Sr2CoB2O6 (P21/c)

The starting structure is that of Sr2CuB2O6 (P21/c), with Cu replaced by Co.

Method
VASP relaxed the atoms and the lattice in PBE+U, with PBE PAW potentials (B, O, Co, Sr_sv), a 520 eV cutoff, Gaussian smearing of 0.05 eV, U = 3.32 eV on Co d and 4×3×4 k-points along the computed cell's own vectors. r2SCAN was run once at that geometry, with no U, from the same starting spins. The spins are collinear and spin–orbit coupling is left out, so no moment has an orbital part. An atom's moment is the part within a sphere round it, so the atoms' moments needn't add up to the cell's. In a test, such moments on V to Ni lay typically 0.2 to 0.4 μB from measured ordered moments. In a test, a search of spin orders like the one below ended with antiparallel spins for three in four known antiferromagnets, and with parallel ones for seven in eight ferromagnets.

Computing times, on virtual CPUs of a shared server
Method | k-points | Work | Runs | Total CPU time
PBE+U (VASP) | 4×3×4 | 1 cell of 22 atoms, relaxed | 5 | 2 h
r2SCAN (VASP) | 4×3×4 | 1 cell of 22 atoms, fixed geometry | 1 | 53 min
A total includes any relaxation, mostly from another method's geometry, and further runs for band edges, spin states, other properties or references, whose cells and meshes can differ.

The PBE+U formation energy is against the pure elements, each relaxed by the same method but with no U on Co. It includes the fitted corrections of Wang et al. (2021) that the Materials Project uses: −0.687 eV for each O and −1.638 eV for each Co. In a test on known compounds, such values lay typically 0.05 eV per atom from measured enthalpies, and over 0.18 in one case of ten. It doesn't show whether the crystal is stable against other compounds.

Results
Property | Method and value
Net spin moment of the 22-atom cell | PBE+U gives 0.00 μB, r2SCAN gives 0.00 μB
Formation energy | PBE+U gives −2.833 eV/atom
Volume | PBE+U gives 13.01 Å³ per atom

In PBE+U the state given has antiparallel spins that cancel, and a gap at the computed k-points. Its spins started with sizes of 4 μB on Co. The crystal was first relaxed from a start with parallel spins, and one other pattern of signs was then tried at that geometry. That lay 2 meV per atom of Co below the first state, so it was relaxed in its turn and is the one given. The first had parallel spins, with a net moment of 6.00 μB for this cell. So small a difference leaves the true order open. The relaxation kept the symmetry of the atoms and their starting spins. Any distortions of under 0.02 Å were then averaged out.

Structure
The crystal is monoclinic (P21/c). Its 22-atom cell in POSCAR format:
Sr2CoB2O6
1.0
5.9047 0 0.0016
0 8.8671 0
-2.8345 0 5.4653
B O Co Sr
4 12 2 4
Direct
0.1977 0.2497 0.8404
0.8023 0.7503 0.1596
0.1977 0.2503 0.3404
0.8023 0.7497 0.6596
0.0348 0.6921 0.6899
0.9652 0.1921 0.8101
0.5948 0.6603 0.6116
0.5948 0.8397 0.1116
0.4052 0.1603 0.8884
0.4052 0.3397 0.3884
0.7839 0.5927 0.1799
0.2161 0.0927 0.3201
0.2161 0.4073 0.8201
0.7839 0.9073 0.6799
0.0348 0.8079 0.1899
0.9652 0.3079 0.3101
0 0.5 0.5
0 0 0
0.3324 0.6072 0.1594
0.6676 0.1072 0.3406
0.6676 0.3928 0.8406
0.3324 0.8928 0.6594

Spin moments in μB, in the same order of atoms:
PBE+U: 0.00 0.00 0.00 0.00 0.05 −0.05 0.00 0.00 0.00 0.00 0.05 −0.05 0.05 −0.05 −0.05 0.05 2.68 −2.68 0.00 0.00 0.00 0.00
r2SCAN: 0.00 0.00 0.00 0.00 0.06 −0.06 0.00 0.00 0.00 0.00 0.06 −0.06 0.06 −0.06 −0.06 0.06 2.64 −2.64 0.00 0.00 0.00 0.00